Relaxed structures: Ge9Si

One point defect at a time was put into Ge9Si: Ge vacancy (site 4 of 9); Ge vacancy (site 5 of 9); Ge vacancy (site 6 of 9). The perfect cell has 30 atoms. Its lattice was held, and the atoms relaxed.

Ge9Si (Cm), relaxed in PBE (GPAW):
{"group": "Cm", "cell": {"a": 7.026, "b": 4.057, "c": 16.706, "beta": 98.06}, "sites": [["Ge", "2a", 0.0002, 0, 0.0006], ["Ge", "2a", 0.0496, 0.5, 0.6487], ["Ge", "2a", 0.0998, 0.5, 0.799], ["Ge", "2a", 0.1489, 0, 0.4469], ["Ge", "2a", 0.1994, 0, 0.5977], ["Ge", "2a", 0.251, 0.5, 0.2532], ["Ge", "2a", 0.3505, 0, 0.0518], ["Ge", "2a", 0.4008, 0, 0.2021], ["Ge", "2a", 0.45, 0.5, 0.8503], ["Si", "2a", 0.2999, 0.5, 0.3997]]}

A neutral Ge vacancy (site 4 of 9) in Ge9Si (Cm), 30-atom cell, spin-polarized, relaxed in PBE (GPAW):
29
Lattice="0 -6.085 -3.5132 0 0 -7.0263 16.5412 -2.0283 1.171" pbc="T T T"
Ge 3.477 -6.355 -8.358
Ge 0.942 -6.1 -8.211
Ge 10.69 -6.082 -8.193
Ge 13.214 -6.079 -8.195
Ge 0.068 -4.051 -7.026
Ge 7.307 -4.022 -7.006
Ge 9.845 -4.041 -7.011
Ge 4.149 -6.089 -5.861
Si 6.583 -6.084 -5.857
Ge 14.082 -6.092 -5.863
Si 6.369 -2.027 -5.856
Ge 14.07 -2.017 -5.862
Ge 3.47 -3.804 -4.83
Ge 10.708 -4.064 -4.68
Ge 13.238 -4.059 -4.683
Ge 0.94 -4.038 -4.695
Ge 7.307 -2.029 -3.553
Ge 0.056 -6.089 -3.511
Ge 7.305 -6.115 -3.496
Ge 9.842 -6.104 -3.502
Ge 0.068 -2.026 -3.518
Ge 9.845 -2.034 -3.534
Ge 4.149 -4.054 -2.336
Si 6.583 -4.055 -2.342
Ge 14.082 -4.054 -2.332
Ge 0.942 -2.024 -1.151
Ge 10.69 -2.031 -1.176
Ge 13.214 -2.027 -1.177
Ge 3.477 -2.024 -0.857

A neutral Ge vacancy (site 5 of 9) in Ge9Si (Cm), 30-atom cell, spin-polarized, relaxed in PBE (GPAW):
29
Lattice="0 -6.085 -3.5132 0 0 -7.0263 16.5412 -2.0283 1.171" pbc="T T T"
Ge 0.947 -6.093 -8.198
Ge 3.467 -6.083 -8.205
Ge 13.229 -6.084 -8.18
Ge 10.703 -5.835 -8.029
Ge 0.09 -4.072 -7.017
Ge 7.694 -4.036 -7.038
Ge 4.322 -6.058 -5.871
Ge 14.107 -6.094 -5.85
Si 6.785 -6.047 -5.877
Ge 4.313 -2.039 -5.875
Si 6.772 -2.041 -5.879
Ge 14.098 -2.046 -5.854
Ge 10.703 -4.078 -4.985
Ge 0.947 -4.06 -4.677
Ge 13.229 -4.071 -4.694
Ge 3.467 -4.049 -4.682
Ge 0.081 -6.082 -3.505
Ge 7.504 -6.071 -3.517
Ge 10.01 -6.08 -3.498
Ge 0.081 -2.033 -3.52
Ge 7.504 -2.018 -3.523
Ge 10.01 -2.039 -3.525
Ge 14.098 -4.067 -2.328
Ge 4.313 -4.045 -2.323
Si 6.772 -4.042 -2.319
Ge 13.211 -2.056 -1.155
Ge 0.925 -2.029 -1.171
Ge 3.449 -2.014 -1.179
Ge 10.676 -2.281 -1.025

A neutral Ge vacancy (site 6 of 9) in Ge9Si (Cm), 30-atom cell, spin-polarized, relaxed in PBE (GPAW):
29
Lattice="0 -6.085 -3.5132 0 0 -7.0263 16.5412 -2.0283 1.171" pbc="T T T"
Ge 16.536 -8.11 -9.361
Ge 0.861 -6.093 -8.198
Ge 3.381 -6.083 -8.204
Ge 13.143 -6.083 -8.18
Ge 10.616 -5.835 -8.028
Ge 0.004 -4.072 -7.017
Ge 7.607 -4.037 -7.038
Ge 4.236 -6.058 -5.871
Ge 14.021 -6.093 -5.85
Si 6.699 -6.048 -5.877
Ge 4.227 -2.039 -5.875
Si 6.686 -2.041 -5.879
Ge 14.012 -2.046 -5.854
Ge 10.616 -4.078 -4.985
Ge 0.861 -4.06 -4.677
Ge 13.143 -4.071 -4.694
Ge 3.381 -4.05 -4.682
Ge 7.418 -6.072 -3.517
Ge 9.924 -6.08 -3.498
Ge 7.418 -2.018 -3.523
Ge 9.924 -2.039 -3.525
Ge 14.012 -4.067 -2.328
Ge 16.536 -4.062 -2.349
Ge 4.227 -4.045 -2.323
Si 6.686 -4.043 -2.319
Ge 13.125 -2.056 -1.155
Ge 0.839 -2.029 -1.171
Ge 3.363 -2.014 -1.179
Ge 10.59 -2.28 -1.026
